Crystal record: Be3PbS2Se2 (R3m)

This crystal was built from Be3ZnS2Se2 (R3m; itself made from Be3ZnS4 by substitution) by replacing Zn by Pb.

PBEsol: plane-wave DFT (VASP), gave the structure
PET-OMat-S: machine-learned potential, relaxed for itself

Computing times, on virtual CPUs of a shared server
Method | k-points | One run
PBEsol (VASP) | 11×11×11 | 3.1 min on 2 CPUs
PET-OMat-S | n/a | under 1 s on 1 CPU
One run is the wall time to compute the 8-atom cell from scratch, at fixed geometry with those k-points, plus any analysis of its bands, orbitals and charges, which differs between methods.

A machine-learned potential finds that this structure, once disturbed, distorts and gains at least 36 meV per atom. The density of states is a broadened average over interpolated bands, and can be 20% or more from the value at the Fermi level itself. The formation energy's elemental references include the S8 molecule.

The crystal is trigonal (R3m). Its primitive cell in extended XYZ format, in Å:
8
Lattice="-3.5819 0 0 1.791 -3.1021 0 1.791 1.034 13.6401" pbc="T T T"
Be 0 0 9.501
Be -1.791 -1.034 6.771
Be 0 -2.068 4.05
S 0 0 7.378
S -1.791 -1.034 4.627
Pb 0 -2.068 13.57
Se 0 -2.068 10.298
Se 0 -2.068 1.776

Formation energy (eV/atom): PBEsol gives −0.678, PET-OMat-S gives −0.686
Volume per atom (Å³): PBEsol gives 18.95, PET-OMat-S gives 19.57
Density of states at E_F (states/eV per atom): PBEsol gives 0.17

It has no band gap in PBEsol.

At 0 K, PET-OMat-S finds it unstable against strain.